HgCdZn6Se8 (P-42m)

HgCdZn6Se8 was derived from PbCdZn6Se8 (P-42m; itself made from CdZn3S4 by substitution) by replacing Pb by Hg.

How was it computed?
We optimised the atoms and lattice with plane-wave HSE06 in our DFT code, keeping the symmetry. We then ran PBEsol+U (VASP; U = 5 eV on Zn d) on the result. For comparison we relaxed it with r2SCAN (our DFT code).

Computing times, on virtual CPUs of a shared AMD EPYC server
Method | k-points | One run
HSE06 (our DFT code) | 4×4×2 | 95 s on 4 CPUs
HSE06 (VASP) | 3×3×2 | not given
r2SCAN (our DFT code) | 4×4×2 | 64 s on 1 CPU
PBEsol+U (VASP) | 4×4×2 | not given
mBJ (VASP) | 4×4×2 | not given
LMBJ (VASP) | 4×4×2 | not given
HSE12s (VASP) | 2×2×1 | not given
One run is the wall time to compute the 16-atom cell from scratch, at fixed geometry with those k-points, plus any analysis of its bands, orbitals and charges, which differs between methods. Semilocal runs correct the energies, forces and stresses of HSE06 (VASP) for a coarse k-mesh, and a single run's time leaves them out.

Spin-orbit coupling is left out of the properties listed below, though the crystal holds Hg.

What does the calculation predict?
Property | Method and value
Band gap (eV) | HSE06 gives 1.80, r2SCAN gives 1.33, PBEsol+U gives 0.85
Formation energy (eV/atom) | HSE06 gives −0.778, r2SCAN gives −0.748
Volume per atom (Å³) | HSE06 gives 24.58, r2SCAN gives 24.23
Harmonic-mean electron mass (m_e) | r2SCAN gives 0.105
Harmonic-mean hole mass (m_e) | r2SCAN gives 0.25

In HSE06 the gap is direct; the valence edge is mainly Se p; the conduction edge is mainly Se s and Zn s.

What is known of its stability?
At 0 K, PBEsol in our DFT code finds no imaginary vibration at the zone centre.

Where are the atoms?
The crystal is tetragonal (P-42m). Its primitive cell in POSCAR format:
HgCdZn6Se8
1.0
5.8149 0 0
0 5.8149 0
0 0 11.6298
Zn Se Cd Hg
6 8 1 1
Direct
0.5 0.5 0
0.5 0 0.2503
0 0.5 0.2503
0.5 0.5 0.5
0.5 0 0.7497
0 0.5 0.7497
0.7381 0.2619 0.1311
0.7393 0.7393 0.3698
0.2619 0.7381 0.1311
0.2607 0.2607 0.3698
0.7393 0.2607 0.6302
0.7381 0.7381 0.8689
0.2607 0.7393 0.6302
0.2619 0.2619 0.8689
0 0 0.5
0 0 0